Relaxed structures: MgCd2Zn3S6

The Mg and Zn atoms of MgCd2Zn3S6 were arranged in different patterns on the sites that they share. All patterns used one cell of 24 atoms with 8 of these sites, and the atoms and the lattice relaxed.

MgCd2Zn3S6 (P3m1), P3m1 order with 14% unlike pairs, relaxed in HSE06 (VASP):
{"group": "P3m1", "cell": {"a": 3.953, "c": 19.547}, "sites": [["Cd", "1b", "1/3", "2/3", 0.492], ["Cd", "1c", "2/3", "1/3", 0.6734], ["Mg", "1a", 0, 0, 0.8451], ["S", "1a", 0, 0, 0.4405], ["S", "1a", 0, 0, 0.9701], ["S", "1b", "1/3", "2/3", 0.1275], ["S", "1b", "1/3", "2/3", 0.6212], ["S", "1c", "2/3", "1/3", 0.2843], ["S", "1c", "2/3", "1/3", 0.8028], ["Zn", "1a", 0, 0, 0.321], ["Zn", "1b", "1/3", "2/3", 0.0077], ["Zn", "1c", "2/3", "1/3", 0.1644]]}

MgCd2Zn3S6 (P3m1), P3m1 order with 14% unlike pairs, relaxed in PBEsol (VASP):
{"group": "P3m1", "cell": {"a": 3.922, "c": 19.413}, "sites": [["Cd", "1b", "1/3", "2/3", 0.4914], ["Cd", "1c", "2/3", "1/3", 0.673], ["Mg", "1a", 0, 0, 0.8458], ["S", "1a", 0, 0, 0.4394], ["S", "1a", 0, 0, 0.9718], ["S", "1b", "1/3", "2/3", 0.1283], ["S", "1b", "1/3", "2/3", 0.6203], ["S", "1c", "2/3", "1/3", 0.2842], ["S", "1c", "2/3", "1/3", 0.8021], ["Zn", "1a", 0, 0, 0.3203], ["Zn", "1b", "1/3", "2/3", 0.0089], ["Zn", "1c", "2/3", "1/3", 0.1646]]}

MgCd2Zn3S6 (P3m1), P3m1 order with 14% unlike pairs, relaxed in r2SCAN (VASP):
{"group": "P3m1", "cell": {"a": 3.944, "c": 19.531}, "sites": [["Cd", "1a", 0, 0, 0.5086], ["Cd", "1c", "2/3", "1/3", 0.3263], ["Mg", "1b", "1/3", "2/3", 0.154], ["S", "1a", 0, 0, 0.3794], ["S", "1a", 0, 0, 0.8721], ["S", "1b", "1/3", "2/3", 0.0288], ["S", "1b", "1/3", "2/3", 0.561], ["S", "1c", "2/3", "1/3", 0.1967], ["S", "1c", "2/3", "1/3", 0.7162], ["Zn", "1a", 0, 0, 0.9913], ["Zn", "1b", "1/3", "2/3", 0.68], ["Zn", "1c", "2/3", "1/3", 0.8356]]}

MgCd2Zn3S6 (P3m1), P3m1 order with 29% unlike pairs, relaxed in HSE06 (VASP):
{"group": "P3m1", "cell": {"a": 3.965, "c": 19.595}, "sites": [["Cd", "1a", 0, 0, 0.3234], ["Cd", "1c", "2/3", "1/3", 0.5046], ["Mg", "1a", 0, 0, 0.8376], ["S", "1a", 0, 0, 0.1936], ["S", "1a", 0, 0, 0.7125], ["S", "1b", "1/3", "2/3", 0.0366], ["S", "1b", "1/3", "2/3", 0.5558], ["S", "1c", "2/3", "1/3", 0.3753], ["S", "1c", "2/3", "1/3", 0.8797], ["Zn", "1b", "1/3", "2/3", 0.1564], ["Zn", "1b", "1/3", "2/3", 0.6751], ["Zn", "1c", "2/3", "1/3", 0.9995]]}

MgCd2Zn3S6 (P3m1), P3m1 order with 29% unlike pairs, relaxed in PBEsol (VASP):
{"group": "P3m1", "cell": {"a": 3.922, "c": 19.426}, "sites": [["Cd", "1a", 0, 0, 0.6774], ["Cd", "1c", "2/3", "1/3", 0.496], ["Mg", "1a", 0, 0, 0.1626], ["S", "1a", 0, 0, 0.2884], ["S", "1a", 0, 0, 0.8068], ["S", "1b", "1/3", "2/3", 0.444], ["S", "1b", "1/3", "2/3", 0.9629], ["S", "1c", "2/3", "1/3", 0.1189], ["S", "1c", "2/3", "1/3", 0.6248], ["Zn", "1b", "1/3", "2/3", 0.3252], ["Zn", "1b", "1/3", "2/3", 0.8434], ["Zn", "1c", "2/3", "1/3", 0.9995]]}

MgCd2Zn3S6 (P3m1), P3m1 order with 29% unlike pairs, relaxed in r2SCAN (VASP):
{"group": "P3m1", "cell": {"a": 3.944, "c": 19.546}, "sites": [["Cd", "1a", 0, 0, 0.3223], ["Cd", "1b", "1/3", "2/3", 0.5045], ["Mg", "1a", 0, 0, 0.8378], ["S", "1a", 0, 0, 0.1926], ["S", "1a", 0, 0, 0.7127], ["S", "1b", "1/3", "2/3", 0.3754], ["S", "1b", "1/3", "2/3", 0.8804], ["S", "1c", "2/3", "1/3", 0.0365], ["S", "1c", "2/3", "1/3", 0.5569], ["Zn", "1b", "1/3", "2/3", 0.9998], ["Zn", "1c", "2/3", "1/3", 0.1558], ["Zn", "1c", "2/3", "1/3", 0.6755]]}

MgCd2Zn3S6 (P3m1), P3m1 order with 21% unlike pairs, relaxed in HSE06 (VASP):
{"group": "P3m1", "cell": {"a": 3.961, "c": 39.162}, "sites": [["Cd", "1b", "1/3", "2/3", 0.2442], ["Cd", "1b", "1/3", "2/3", 0.7495], ["Cd", "1c", "2/3", "1/3", 0.3348], ["Cd", "1c", "2/3", "1/3", 0.8401], ["Mg", "1a", 0, 0, 0.4207], ["Mg", "1c", "2/3", "1/3", 0.5829], ["S", "1a", 0, 0, 0.2185], ["S", "1a", 0, 0, 0.4832], ["S", "1a", 0, 0, 0.7239], ["S", "1a", 0, 0, 0.9836], ["S", "1b", "1/3", "2/3", 0.062], ["S", "1b", "1/3", "2/3", 0.3088], ["S", "1b", "1/3", "2/3", 0.5619], ["S", "1b", "1/3", "2/3", 0.8141], ["S", "1c", "2/3", "1/3", 0.1405], ["S", "1c", "2/3", "1/3", 0.3995], ["S", "1c", "2/3", "1/3", 0.6455], ["S", "1c", "2/3", "1/3", 0.905], ["Zn", "1a", 0, 0, 0.1588], ["Zn", "1a", 0, 0, 0.6642], ["Zn", "1a", 0, 0, 0.9236], ["Zn", "1b", "1/3", "2/3", 0.0021], ["Zn", "1b", "1/3", "2/3", 0.5021], ["Zn", "1c", "2/3", "1/3", 0.0805]]}

MgCd2Zn3S6 (P3m1), P3m1 order with 21% unlike pairs, relaxed in PBEsol (VASP):
{"group": "P3m1", "cell": {"a": 3.922, "c": 38.839}, "sites": [["Cd", "1b", "1/3", "2/3", 0.2434], ["Cd", "1b", "1/3", "2/3", 0.7503], ["Cd", "1c", "2/3", "1/3", 0.3341], ["Cd", "1c", "2/3", "1/3", 0.8411], ["Mg", "1a", 0, 0, 0.4205], ["Mg", "1c", "2/3", "1/3", 0.5835], ["S", "1a", 0, 0, 0.2174], ["S", "1a", 0, 0, 0.4835], ["S", "1a", 0, 0, 0.7243], ["S", "1a", 0, 0, 0.9839], ["S", "1b", "1/3", "2/3", 0.0619], ["S", "1b", "1/3", "2/3", 0.3078], ["S", "1b", "1/3", "2/3", 0.5618], ["S", "1b", "1/3", "2/3", 0.8147], ["S", "1c", "2/3", "1/3", 0.1398], ["S", "1c", "2/3", "1/3", 0.3987], ["S", "1c", "2/3", "1/3", 0.6465], ["S", "1c", "2/3", "1/3", 0.9058], ["Zn", "1a", 0, 0, 0.1578], ["Zn", "1a", 0, 0, 0.6649], ["Zn", "1a", 0, 0, 0.9241], ["Zn", "1b", "1/3", "2/3", 0.0021], ["Zn", "1b", "1/3", "2/3", 0.5021], ["Zn", "1c", "2/3", "1/3", 0.08]]}

MgCd2Zn3S6 (P3m1), P3m1 order with 21% unlike pairs, relaxed in r2SCAN (VASP):
{"group": "P3m1", "cell": {"a": 3.944, "c": 39.086}, "sites": [["Cd", "1b", "1/3", "2/3", 0.2437], ["Cd", "1b", "1/3", "2/3", 0.7497], ["Cd", "1c", "2/3", "1/3", 0.3348], ["Cd", "1c", "2/3", "1/3", 0.8409], ["Mg", "1a", 0, 0, 0.4208], ["Mg", "1c", "2/3", "1/3", 0.583], ["S", "1a", 0, 0, 0.2175], ["S", "1a", 0, 0, 0.4834], ["S", "1a", 0, 0, 0.7235], ["S", "1a", 0, 0, 0.984], ["S", "1b", "1/3", "2/3", 0.062], ["S", "1b", "1/3", "2/3", 0.3083], ["S", "1b", "1/3", "2/3", 0.5617], ["S", "1b", "1/3", "2/3", 0.8143], ["S", "1c", "2/3", "1/3", 0.14], ["S", "1c", "2/3", "1/3", 0.3995], ["S", "1c", "2/3", "1/3", 0.6456], ["S", "1c", "2/3", "1/3", 0.9058], ["Zn", "1a", 0, 0, 0.1581], ["Zn", "1a", 0, 0, 0.6642], ["Zn", "1a", 0, 0, 0.9243], ["Zn", "1b", "1/3", "2/3", 0.0023], ["Zn", "1b", "1/3", "2/3", 0.5022], ["Zn", "1c", "2/3", "1/3", 0.0803]]}

MgCd2Zn3S6 (P3m1), P3m1 order with 7% unlike pairs, relaxed in HSE06 (VASP):
{"group": "P3m1", "cell": {"a": 3.954, "c": 39.149}, "sites": [["Cd", "1a", 0, 0, 0.2511], ["Cd", "1a", 0, 0, 0.7455], ["Cd", "1b", "1/3", "2/3", 0.3416], ["Cd", "1b", "1/3", "2/3", 0.8361], ["Mg", "1b", "1/3", "2/3", 0.079], ["Mg", "1c", "2/3", "1/3", 0.1629], ["S", "1a", 0, 0, 0.0578], ["S", "1a", 0, 0, 0.3156], ["S", "1a", 0, 0, 0.5633], ["S", "1a", 0, 0, 0.81], ["S", "1b", "1/3", "2/3", 0.1413], ["S", "1b", "1/3", "2/3", 0.4064], ["S", "1b", "1/3", "2/3", 0.6417], ["S", "1b", "1/3", "2/3", 0.9009], ["S", "1c", "2/3", "1/3", 0.225], ["S", "1c", "2/3", "1/3", 0.4849], ["S", "1c", "2/3", "1/3", 0.7198], ["S", "1c", "2/3", "1/3", 0.9794], ["Zn", "1a", 0, 0, 0.5034], ["Zn", "1a", 0, 0, 0.9979], ["Zn", "1b", "1/3", "2/3", 0.5818], ["Zn", "1c", "2/3", "1/3", 0.425], ["Zn", "1c", "2/3", "1/3", 0.6601], ["Zn", "1c", "2/3", "1/3", 0.9195]]}

MgCd2Zn3S6 (P3m1), P3m1 order with 7% unlike pairs, relaxed in PBEsol (VASP):
{"group": "P3m1", "cell": {"a": 3.919, "c": 38.887}, "sites": [["Cd", "1a", 0, 0, 0.2524], ["Cd", "1a", 0, 0, 0.7451], ["Cd", "1b", "1/3", "2/3", 0.343], ["Cd", "1b", "1/3", "2/3", 0.8358], ["Mg", "1b", "1/3", "2/3", 0.0783], ["Mg", "1c", "2/3", "1/3", 0.1634], ["S", "1a", 0, 0, 0.0564], ["S", "1a", 0, 0, 0.3166], ["S", "1a", 0, 0, 0.5635], ["S", "1a", 0, 0, 0.8094], ["S", "1b", "1/3", "2/3", 0.141], ["S", "1b", "1/3", "2/3", 0.4076], ["S", "1b", "1/3", "2/3", 0.6414], ["S", "1b", "1/3", "2/3", 0.9004], ["S", "1c", "2/3", "1/3", 0.226], ["S", "1c", "2/3", "1/3", 0.4856], ["S", "1c", "2/3", "1/3", 0.719], ["S", "1c", "2/3", "1/3", 0.9784], ["Zn", "1a", 0, 0, 0.5039], ["Zn", "1a", 0, 0, 0.9968], ["Zn", "1b", "1/3", "2/3", 0.5818], ["Zn", "1c", "2/3", "1/3", 0.426], ["Zn", "1c", "2/3", "1/3", 0.6596], ["Zn", "1c", "2/3", "1/3", 0.9187]]}

MgCd2Zn3S6 (P3m1), P3m1 order with 7% unlike pairs, relaxed in r2SCAN (VASP):
{"group": "P3m1", "cell": {"a": 3.941, "c": 39.123}, "sites": [["Cd", "1a", 0, 0, 0.2515], ["Cd", "1a", 0, 0, 0.7452], ["Cd", "1b", "1/3", "2/3", 0.3426], ["Cd", "1b", "1/3", "2/3", 0.8363], ["Mg", "1b", "1/3", "2/3", 0.0784], ["Mg", "1c", "2/3", "1/3", 0.1626], ["S", "1a", 0, 0, 0.0569], ["S", "1a", 0, 0, 0.316], ["S", "1a", 0, 0, 0.5635], ["S", "1a", 0, 0, 0.8097], ["S", "1b", "1/3", "2/3", 0.1407], ["S", "1b", "1/3", "2/3", 0.4074], ["S", "1b", "1/3", "2/3", 0.6415], ["S", "1b", "1/3", "2/3", 0.901], ["S", "1c", "2/3", "1/3", 0.2248], ["S", "1c", "2/3", "1/3", 0.4855], ["S", "1c", "2/3", "1/3", 0.719], ["S", "1c", "2/3", "1/3", 0.979], ["Zn", "1a", 0, 0, 0.5039], ["Zn", "1a", 0, 0, 0.9974], ["Zn", "1b", "1/3", "2/3", 0.5819], ["Zn", "1c", "2/3", "1/3", 0.4259], ["Zn", "1c", "2/3", "1/3", 0.6597], ["Zn", "1c", "2/3", "1/3", 0.9194]]}
